Relaxed structures: GeSi5N8

In GeSi5N8, every Ge atom was replaced by Zr, Hf or Pb. Each began in the structure of GeSi5N8, and the atoms and the lattice relaxed within its symmetry.

ZrSi5N8 (Pm), unstable to distortion according to a learned potential, relaxed in PBEsol (VASP):
{"group": "Pm", "cell": {"a": 7.776, "b": 2.987, "c": 7.823, "beta": 117.83}, "sites": [["N", "1a", 0.0279, 0, 0.7118], ["N", "1a", 0.2941, 0, 0.3221], ["N", "1a", 0.6643, 0, 0.3297], ["N", "1a", 0.6995, 0, 0.0073], ["N", "1b", 0.2991, 0.5, 0.6453], ["N", "1b", 0.3396, 0.5, 0.0255], ["N", "1b", 0.705, 0.5, 0.6447], ["N", "1b", 0.9724, 0.5, 0.3102], ["Si", "1a", 0.4114, 0, 0.1732], ["Si", "1a", 0.7716, 0, 0.5824], ["Si", "1a", 0.8378, 0, 0.2498], ["Si", "1b", 0.1648, 0.5, 0.7691], ["Si", "1b", 0.2239, 0.5, 0.3996], ["Zr", "1b", 0.5887, 0.5, 0.8293]]}

HfSi5N8 (Pm), unstable to distortion according to a learned potential, relaxed in PBEsol (VASP):
{"group": "Pm", "cell": {"a": 7.772, "b": 2.986, "c": 7.806, "beta": 118.02}, "sites": [["Hf", "1b", 0.5894, 0.5, 0.8283], ["N", "1a", 0.0286, 0, 0.7112], ["N", "1a", 0.294, 0, 0.3226], ["N", "1a", 0.6644, 0, 0.3301], ["N", "1a", 0.6966, 0, 0.0047], ["N", "1b", 0.3013, 0.5, 0.6467], ["N", "1b", 0.3389, 0.5, 0.0262], ["N", "1b", 0.7059, 0.5, 0.6471], ["N", "1b", 0.9717, 0.5, 0.3091], ["Si", "1a", 0.411, 0, 0.1735], ["Si", "1a", 0.7722, 0, 0.5833], ["Si", "1a", 0.8365, 0, 0.2482], ["Si", "1b", 0.1657, 0.5, 0.7693], ["Si", "1b", 0.2237, 0.5, 0.3997]]}

PbSi5N8 (Pm), relaxed in PBEsol (VASP):
{"group": "Pm", "cell": {"a": 7.664, "b": 2.998, "c": 7.876, "beta": 118.18}, "sites": [["N", "1a", 0.0129, 0, 0.7054], ["N", "1a", 0.2911, 0, 0.325], ["N", "1a", 0.6548, 0, 0.3125], ["N", "1a", 0.783, 0, 0.0183], ["N", "1b", 0.3015, 0.5, 0.6548], ["N", "1b", 0.3223, 0.5, 0.0228], ["N", "1b", 0.6726, 0.5, 0.6128], ["N", "1b", 0.9794, 0.5, 0.3372], ["Pb", "1b", 0.6033, 0.5, 0.8455], ["Si", "1a", 0.3971, 0, 0.1677], ["Si", "1a", 0.7513, 0, 0.565], ["Si", "1a", 0.8467, 0, 0.2566], ["Si", "1b", 0.1513, 0.5, 0.7664], ["Si", "1b", 0.2326, 0.5, 0.4099]]}

ZrSi5N8 (Pm), held on the lattice of GeSi5N8, relaxed in PBEsol (VASP):
{"group": "Pm", "cell": {"a": 7.678, "b": 2.939, "c": 7.701, "beta": 119.78}, "sites": [["N", "1a", 0.3261, 0, 0.2965], ["N", "1a", 0.3296, 0, 0.6674], ["N", "1a", 0.6781, 0, 0.9851], ["N", "1a", 0.9758, 0, 0.6854], ["N", "1b", 0.0585, 0.5, 0.3493], ["N", "1b", 0.3145, 0.5, 0.9782], ["N", "1b", 0.659, 0.5, 0.686], ["N", "1b", 0.6593, 0.5, 0.3572], ["Si", "1a", 0.1848, 0, 0.4135], ["Si", "1a", 0.2392, 0, 0.8322], ["Si", "1a", 0.5779, 0, 0.7383], ["Si", "1b", 0.4046, 0.5, 0.2382], ["Si", "1b", 0.831, 0.5, 0.6056], ["Zr", "1b", 0.7617, 0.5, 0.167]]}
